Relaxed structures: Mn5Co

In Mn5Co, every Co atom was replaced by Ni or Ru. Each began in the structure of Mn5Co, and the atoms and the lattice relaxed within its symmetry.

Mn5Co (P-62m), relaxed in MS-B86bl (VASP):
{"group": "P-62m", "cell": {"a": 4.253, "c": 3.918}, "sites": [["Co", "1a", 0, 0, 0], ["Mn", "2c", "1/3", "2/3", 0], ["Mn", "3g", 0, 0.3307, 0.5]]}

Mn5Co (P-62m), relaxed in r2SCAN+rVV10 (VASP):
{"group": "P-62m", "cell": {"a": 4.252, "c": 3.906}, "sites": [["Co", "1a", 0, 0, 0], ["Mn", "2c", "1/3", "2/3", 0], ["Mn", "3g", 0, 0.3318, 0.5]]}

Mn5Ni (P-62m), relaxed in MS-B86bl (VASP):
{"group": "P-62m", "cell": {"a": 4.265, "c": 3.924}, "sites": [["Mn", "2c", "1/3", "2/3", 0], ["Mn", "3g", 0, 0.3331, 0.5], ["Ni", "1a", 0, 0, 0]]}

Mn5Ni (P-62m), relaxed in r2SCAN+rVV10 (VASP):
{"group": "P-62m", "cell": {"a": 4.263, "c": 3.911}, "sites": [["Mn", "2c", "1/3", "2/3", 0], ["Mn", "3g", 0, 0.3342, 0.5], ["Ni", "1a", 0, 0, 0]]}

Mn5Ru (P-62m), relaxed in PBEsol (Quantum ESPRESSO):
{"group": "P-62m", "cell": {"a": 4.342, "c": 3.996}, "sites": [["Mn", "2c", "1/3", "2/3", 0], ["Mn", "3g", 0, 0.3433, 0.5], ["Ru", "1a", 0, 0, 0]]}

Mn5Ru (P-62m), relaxed in MS-B86bl (VASP):
{"group": "P-62m", "cell": {"a": 4.345, "c": 4.004}, "sites": [["Mn", "2c", "1/3", "2/3", 0], ["Mn", "3g", 0, 0.344, 0.5], ["Ru", "1a", 0, 0, 0]]}

Mn5Ru (P-62m), relaxed in r2SCAN+rVV10 (VASP):
{"group": "P-62m", "cell": {"a": 4.342, "c": 3.999}, "sites": [["Mn", "2c", "1/3", "2/3", 0], ["Mn", "3g", 0, 0.344, 0.5], ["Ru", "1a", 0, 0, 0]]}
